Relaxed structures: MoAs2

Superlattices of MoAs2 and MoP2 were built with (100) interfaces. Each has n planes of As and then n of P, and n was varied. Each stands free: its atoms and lattice relaxed, so the two kinds of layer share one in-plane lattice. The two pure crystals are given unstrained, in the same structure.

MoAs2 (Cmc21), relaxed in r2SCAN (our DFT code):
{"group": "Cmc2_1", "cell": {"a": 3.275, "b": 11.763, "c": 5.321}, "sites": [["As", "4a", 0, 0.2963, 0.7077], ["As", "4a", 0, 0.4341, 0.3744], ["Mo", "4a", 0, 0.0944, 0.5013]]}

MoAs2 (Cmc21), relaxed in PBEsol (VASP):
{"group": "Cmc2_1", "cell": {"a": 3.235, "b": 11.721, "c": 5.285}, "sites": [["As", "4a", 0, 0.2935, 0.7095], ["As", "4a", 0, 0.4334, 0.3742], ["Mo", "4a", 0, 0.0945, 0.4997]]}

MoAs2 (Cmc21), relaxed in r2SCAN+D3(BJ) (our DFT code):
{"group": "Cmc2_1", "cell": {"a": 3.254, "b": 11.71, "c": 5.29}, "sites": [["As", "4a", 0, 0.2956, 0.7078], ["As", "4a", 0, 0.4337, 0.3746], ["Mo", "4a", 0, 0.0944, 0.501]]}

MoAs2 (Cmc21), relaxed in HSE06 (our DFT code):
{"group": "Cmc2_1", "cell": {"a": 3.242, "b": 11.694, "c": 5.279}, "sites": [["As", "4a", 0, 0.2954, 0.7081], ["As", "4a", 0, 0.4337, 0.3745], ["Mo", "4a", 0, 0.0941, 0.5008]]}

MoAsP (Pmc21), 1 + 1 superlattice, relaxed in PBEsol (VASP):
{"group": "Pmc2_1", "cell": {"a": 3.181, "b": 11.449, "c": 5.119}, "sites": [["As", "2b", 0.5, 0.0685, 0.384], ["As", "2b", 0.5, 0.2136, 0.7139], ["Mo", "2a", 0, 0.1, 0.0063], ["Mo", "2b", 0.5, 0.4119, 0.4931], ["P", "2a", 0, 0.3038, 0.1952], ["P", "2a", 0, 0.4327, 0.8744]]}

MoAsP (Pmc21), 1 + 1 superlattice, relaxed in r2SCAN+D3(BJ) (our DFT code):
{"group": "Pmc2_1", "cell": {"a": 3.199, "b": 11.447, "c": 5.13}, "sites": [["As", "2b", 0.5, 0.068, 0.3831], ["As", "2b", 0.5, 0.2111, 0.7114], ["Mo", "2a", 0, 0.0998, 0.0068], ["Mo", "2b", 0.5, 0.4116, 0.4947], ["P", "2a", 0, 0.3054, 0.195], ["P", "2a", 0, 0.4331, 0.8759]]}

MoAsP (Pmc21), 1 + 1 superlattice, relaxed in HSE06 (our DFT code):
{"group": "Pmc2_1", "cell": {"a": 3.187, "b": 11.421, "c": 5.12}, "sites": [["As", "2b", 0.5, 0.0681, 0.3829], ["As", "2b", 0.5, 0.2112, 0.7118], ["Mo", "2a", 0, 0.0993, 0.0066], ["Mo", "2b", 0.5, 0.4118, 0.4945], ["P", "2a", 0, 0.305, 0.1955], ["P", "2a", 0, 0.4333, 0.8755]]}

MoAsP (Pca21), 2 + 2 superlattice, relaxed in PBEsol (VASP):
{"group": "Pca2_1", "cell": {"a": 11.411, "b": 6.407, "c": 5.103}, "sites": [["As", "4a", 0.0405, 0.3716, 0.2823], ["As", "4a", 0.182, 0.3732, 0.6227], ["Mo", "4a", 0.155, 0.1137, 0.9983], ["Mo", "4a", 0.159, 0.636, 0.0026], ["P", "4a", 0.0504, 0.8784, 0.3057], ["P", "4a", 0.181, 0.8762, 0.6215]]}

MoAsP (Pca21), 2 + 2 superlattice, relaxed in HSE06 (our DFT code):
{"group": "Pca2_1", "cell": {"a": 11.408, "b": 6.394, "c": 5.111}, "sites": [["As", "4a", 0.0421, 0.3716, 0.2849], ["As", "4a", 0.1823, 0.3733, 0.6219], ["Mo", "4a", 0.155, 0.1157, 0.9976], ["Mo", "4a", 0.1586, 0.6338, 0.0013], ["P", "4a", 0.0523, 0.8779, 0.306], ["P", "4a", 0.1822, 0.8758, 0.6214]]}

MoP2 (Cmc21), relaxed in r2SCAN (our DFT code):
{"group": "Cmc2_1", "cell": {"a": 3.163, "b": 11.195, "c": 5.001}, "sites": [["Mo", "4a", 0, 0.0934, 0.5019], ["P", "4a", 0, 0.2995, 0.6987], ["P", "4a", 0, 0.4311, 0.3828]]}

MoP2 (Cmc21), relaxed in r2SCAN+D3(BJ) (our DFT code):
{"group": "Cmc2_1", "cell": {"a": 3.144, "b": 11.147, "c": 4.971}, "sites": [["Mo", "4a", 0, 0.0933, 0.5016], ["P", "4a", 0, 0.2988, 0.6989], ["P", "4a", 0, 0.4307, 0.3829]]}

MoP2 (Cmc21), relaxed in HSE06 (our DFT code):
{"group": "Cmc2_1", "cell": {"a": 3.129, "b": 11.128, "c": 4.959}, "sites": [["Mo", "4a", 0, 0.0933, 0.5014], ["P", "4a", 0, 0.2984, 0.6994], ["P", "4a", 0, 0.4308, 0.3826]]}
